Computed properties of HgSnGePAs (Pm)

HgSnGePAs was modelled from CdSnGePAs (P1) by replacing Cd by Hg.

The geometry is from r2SCAN (our DFT code, 500 eV cutoff) under symmetry constraints. Single-point runs followed with RPA@r2SCAN (VASP). Values from PBEsol (our DFT code) and the machine-learned potential PET-MAD-S 1.6 follow a separate relaxation.

Computing times, on virtual CPUs of a shared AMD EPYC server
Method | k-points | One run
r2SCAN (our DFT code) | 10×8×6 | 4.1 min on 1 CPU
PBEsol (our DFT code) | 10×8×6 | 2.4 min on 1 CPU
r2SCAN+rVV10 (our DFT code) | 10×8×6 | 2.7 min on 1 CPU
HSE06 (our DFT code) | 8×7×5 | 2.1 min on 4 CPUs
RPA@r2SCAN (VASP) | n/a | not given
PET-MAD-S 1.6 | n/a | under 1 s on 1 CPU
One run is the wall time to compute the 5-atom cell from scratch, at fixed geometry with those k-points, plus any analysis of its bands, orbitals and charges, which differs between methods. The RPA's time for a cell covers about twenty starts of its program, on the primitive cell and several k-meshes, which count as one run.

The formation energy's elemental references include orthorhombic P. The RPA's numerical error is about 5 meV per atom in a crystal with a clear gap and 15 in one without, or at times three times that, so it doesn't resolve smaller differences. The density of states is a broadened average over interpolated bands, and can be 20% or more from the value at the Fermi level itself.

The crystal is monoclinic, Pm (No. 6), with a = 5.222 Å, b = 3.917 Å, c = 6.455 Å, β = 107.4°. Its sites are P 1b (0.193, 1/2, 0.696); Ge 1a (0.491, 0, 0.728); As 1a (0.471, 0, 0.332); Hg 1b (0.993, 1/2, 0.997); Sn 1b (0.804, 1/2, 0.342).

At 0 K, PBEsol finds no imaginary vibration at the zone centre.

Formation energy (eV/atom): r2SCAN gives −0.002, PBEsol gives 0.008, RPA@r2SCAN gives 0.033, PET-MAD-S 1.6 gives −0.001
Volume per atom (Å³): r2SCAN gives 25.19, PBEsol gives 23.91, PET-MAD-S 1.6 gives 24.90
Bulk modulus (GPa): r2SCAN gives 43, PBEsol gives 48, PET-MAD-S 1.6 gives 43
Density of states at E_F (states/eV per atom): r2SCAN gives 0.03, PBEsol gives 0.10
Shear modulus (GPa): r2SCAN gives 23, PBEsol gives 23, PET-MAD-S 1.6 gives 22
Debye temperature from elasticity (K): r2SCAN gives 213, PBEsol gives 208, PET-MAD-S 1.6 gives 208

It has no band gap in r2SCAN.